Relaxed structures: MnRh2In

One point defect at a time was put into strained MnRh2In: In-on-Rh antisite; Mn-on-In antisite; Rh-on-In antisite. The perfect cell has 32 atoms. Its lattice was held, and the atoms relaxed.

MnRh2In (P4/mmm), under -1% of biaxial strain in the (001) plane, spin-polarized, relaxed in PBEsol:
{"group": "P4/mmm", "cell": {"a": 3.059, "c": 6.272}, "sites": [["In", "1a", 0, 0, 0], ["Mn", "1b", 0, 0, 0.5], ["Rh", "2h", 0.5, 0.5, 0.2697]]}

MnRh2In (P4/mmm), under -1% of biaxial strain in the (001) plane, spin-polarized, relaxed in r2SCAN:
{"group": "P4/mmm", "cell": {"a": 3.059, "c": 6.385}, "sites": [["In", "1a", 0, 0, 0], ["Mn", "1b", 0, 0, 0.5], ["Rh", "2h", 0.5, 0.5, 0.2632]]}

A neutral In-on-Rh antisite in MnRh2In (P4/mmm), under -1% of biaxial strain in the (001) plane, 32-atom cell, spin-polarized, relaxed in PBEsol:
{"group": "I4mm", "cell": {"a": 8.652, "c": 12.545}, "sites": [["In", "2a", 0, 0, 0.1483], ["In", "8d", 0, 0.2488, 0.501], ["In", "8d", 0, 0.2533, 0.995], ["Mn", "8d", 0, 0.2492, 0.7478], ["Mn", "8d", 0, 0.2611, 0.255], ["Rh", "2a", 0, 0, 0.3673], ["Rh", "2a", 0, 0, 0.6328], ["Rh", "2a", 0, 0, 0.8635], ["Rh", "4b", 0, 0.5, 0.1317], ["Rh", "4b", 0, 0.5, 0.3663], ["Rh", "8c", 0.2452, 0.2452, 0.1338], ["Rh", "8c", 0.2498, 0.2498, 0.8655]]}

A neutral In-on-Rh antisite in MnRh2In (P4/mmm), under -1% of biaxial strain in the (001) plane, 32-atom cell, spin-polarized, relaxed in r2SCAN:
{"group": "I4mm", "cell": {"a": 8.652, "c": 12.771}, "sites": [["In", "2a", 0, 0, 0.1476], ["In", "8d", 0, 0.2488, 0.5009], ["In", "8d", 0, 0.2539, 0.9945], ["Mn", "8d", 0, 0.2494, 0.7478], ["Mn", "8d", 0, 0.2622, 0.2556], ["Rh", "2a", 0, 0, 0.3681], ["Rh", "2a", 0, 0, 0.6306], ["Rh", "2a", 0, 0, 0.8662], ["Rh", "4b", 0, 0.5, 0.1297], ["Rh", "4b", 0, 0.5, 0.3685], ["Rh", "8c", 0.2442, 0.2442, 0.1313], ["Rh", "8c", 0.2496, 0.2496, 0.8677]]}

A neutral Mn-on-In antisite in MnRh2In (P4/mmm), under -1% of biaxial strain in the (001) plane, 32-atom cell, spin-polarized, relaxed in PBEsol:
{"group": "I4/mmm", "cell": {"a": 8.652, "c": 12.545}, "sites": [["In", "2b", 0, 0, 0.5], ["In", "4c", 0, 0.5, 0], ["In", "8h", 0.2465, 0.2465, 0], ["Mn", "2a", 0, 0, 0], ["Mn", "4d", 0, 0.5, 0.25], ["Mn", "4e", 0, 0, 0.2501], ["Mn", "8f", 0.25, 0.25, 0.25], ["Rh", "16n", 0, 0.2464, 0.1339], ["Rh", "16n", 0, 0.2506, 0.3649]]}

A neutral Mn-on-In antisite in MnRh2In (P4/mmm), under -1% of biaxial strain in the (001) plane, 32-atom cell, spin-polarized, relaxed in r2SCAN:
{"group": "I4/mmm", "cell": {"a": 8.652, "c": 12.771}, "sites": [["In", "2b", 0, 0, 0.5], ["In", "4c", 0, 0.5, 0], ["In", "8h", 0.2466, 0.2466, 0], ["Mn", "2a", 0, 0, 0], ["Mn", "4d", 0, 0.5, 0.25], ["Mn", "4e", 0, 0, 0.2493], ["Mn", "8f", 0.25, 0.25, 0.25], ["Rh", "16n", 0, 0.2477, 0.1312], ["Rh", "16n", 0, 0.2504, 0.3685]]}

A neutral Rh-on-In antisite in MnRh2In (P4/mmm), under -1% of biaxial strain in the (001) plane, 32-atom cell, spin-polarized, relaxed in PBEsol:
{"group": "I4/mmm", "cell": {"a": 8.652, "c": 12.545}, "sites": [["In", "2b", 0, 0, 0.5], ["In", "4c", 0, 0.5, 0], ["In", "8h", 0.2412, 0.2412, 0], ["Mn", "4d", 0, 0.5, 0.25], ["Mn", "4e", 0, 0, 0.2538], ["Mn", "8f", 0.25, 0.25, 0.25], ["Rh", "2a", 0, 0, 0], ["Rh", "16n", 0, 0.2451, 0.1392], ["Rh", "16n", 0, 0.2514, 0.3674]]}

A neutral Rh-on-In antisite in MnRh2In (P4/mmm), under -1% of biaxial strain in the (001) plane, 32-atom cell, spin-polarized, relaxed in r2SCAN:
{"group": "I4/mmm", "cell": {"a": 8.652, "c": 12.771}, "sites": [["In", "2b", 0, 0, 0.5], ["In", "4c", 0, 0.5, 0], ["In", "8h", 0.2438, 0.2438, 0], ["Mn", "4d", 0, 0.5, 0.25], ["Mn", "4e", 0, 0, 0.2523], ["Mn", "8f", 0.25, 0.25, 0.25], ["Rh", "2a", 0, 0, 0], ["Rh", "16n", 0, 0.2461, 0.1333], ["Rh", "16n", 0, 0.2515, 0.369]]}
